Relaxed structures: BaSbBr

In BaSbBr, every Ba atom was replaced by Ca or Sr. Each began in the structure of BaSbBr, and the atoms and the lattice relaxed within its symmetry.

SrSbBr (Fdd2), held on the lattice of BaSbBr, relaxed in PBEsol (VASP):
{"group": "Fdd2", "cell": {"a": 5.151, "b": 10.263, "c": 17.127}, "sites": [["Br", "8a", 0, 0, 0.4816], ["Sb", "8a", 0, 0, 0.764], ["Sr", "8a", 0, 0, 0.1294]]}
